Relaxed structures: RbBe2F5

Shear strain was applied to RbBe2F5 between [010] and [100]. The strain is the decrease of the right angle between them, in hundredths of a radian. Only the atoms relaxed in the strained cells.

RbBe2F5 (C2), relaxed in r2SCAN+D4:
{"group": "C2", "cell": {"a": 8.174, "b": 4.436, "c": 6.116, "beta": 95.14}, "sites": [["Be", "4c", 0.1657, 0.5607, 0.0885], ["F", "2a", 0, 0.7183, 0], ["F", "4c", 0.1623, 0.4511, 0.3179], ["F", "4c", 0.1963, 0.3054, 0.9207], ["Rb", "2b", 0, 0.9707, 0.5]]}

RbBe2F5 (C2), +1.5% shear strain between [010] and [100], relaxed in r2SCAN:
8
Lattice="-4.4746 -0.0342 -0.0003 2.2674 4.1089 0.0337 -0.003 -0.4595 -6.1395" pbc="T T T"
Rb -0.149 -0.375 -6.131
F -2.471 1.023 -5.003
Be -1.999 1.134 -3.595
F -0.909 2.262 -3.491
F -1.321 -0.197 -3.089
F -3.144 1.442 -2.575
Be 0.248 2.612 -2.497
F -0.206 2.769 -1.088

RbBe2F5 (C2), +1.5% shear strain between [010] and [100], relaxed in PBEsol:
8
Lattice="-4.5502 -0.0341 0 2.3057 4.0936 -0.0007 -0.0031 -0.4058 -6.2255" pbc="T T T"
Rb -0.071 -0.321 -6.215
F -2.431 1.06 -5.112
Be -2.056 1.158 -3.666
F -0.999 2.31 -3.473
F -1.389 -0.171 -3.135
F -3.272 1.43 -2.713
Be 0.229 2.626 -2.547
F -0.13 2.774 -1.102

RbBe2F5 (C2), +3% shear strain between [010] and [100], relaxed in r2SCAN:
8
Lattice="-4.4746 -0.0685 -0.0006 2.2975 4.1261 0.0338 -0.006 -0.4595 -6.1395" pbc="T T T"
Rb -0.152 -0.358 -6.13
F -2.472 1.028 -5.001
Be -1.99 1.114 -3.595
F -0.894 2.236 -3.48
F -1.324 -0.231 -3.116
F -3.126 1.404 -2.561
Be 0.268 2.61 -2.498
F -0.18 2.79 -1.09

RbBe2F5 (C2), +3% shear strain between [010] and [100], relaxed in PBEsol:
8
Lattice="-4.5502 -0.0682 0 2.3363 4.1106 -0.0007 -0.0061 -0.4058 -6.2255" pbc="T T T"
Rb -0.075 -0.304 -6.21
F -2.432 1.065 -5.11
Be -2.047 1.138 -3.666
F -0.982 2.284 -3.463
F -1.392 -0.207 -3.163
F -3.254 1.391 -2.697
Be 0.249 2.624 -2.548
F -0.105 2.796 -1.105

RbBe2F5 (C2), +4.5% shear strain between [010] and [100], relaxed in r2SCAN:
8
Lattice="-4.4746 -0.1027 -0.0008 2.3275 4.1432 0.0339 -0.009 -0.4595 -6.1395" pbc="T T T"
Rb -0.157 -0.342 -6.128
F -2.473 1.032 -4.999
Be -1.981 1.095 -3.595
F -0.877 2.21 -3.469
F -1.328 -0.265 -3.142
F -3.107 1.368 -2.547
Be 0.288 2.607 -2.499
F -0.155 2.809 -1.093

RbBe2F5 (C2), +4.5% shear strain between [010] and [100], relaxed in PBEsol:
8
Lattice="-4.5502 -0.1024 0 2.3668 4.1277 -0.0007 -0.0092 -0.4058 -6.2255" pbc="T T T"
Rb -0.079 -0.288 -6.206
F -2.433 1.07 -5.108
Be -2.037 1.119 -3.665
F -0.965 2.257 -3.453
F 0.972 3.886 -3.19
F -3.234 1.355 -2.681
Be 0.269 2.622 -2.549
F -0.082 2.817 -1.109

RbBe2F5 (C2), +4.5% shear strain between [010] and [100], relaxed in r2SCAN+D4:
8
Lattice="-4.4329 -0.1027 -0.0012 2.3058 4.1398 0.0484 -0.0089 -0.4809 -6.0962" pbc="T T T"
Rb -0.18 -0.365 -6.088
F -2.475 1.012 -4.956
Be -1.955 1.083 -3.564
F -0.851 2.198 -3.466
F -1.291 -0.273 -3.115
F -3.06 1.36 -2.496
Be 0.291 2.597 -2.472
F -0.178 2.798 -1.076
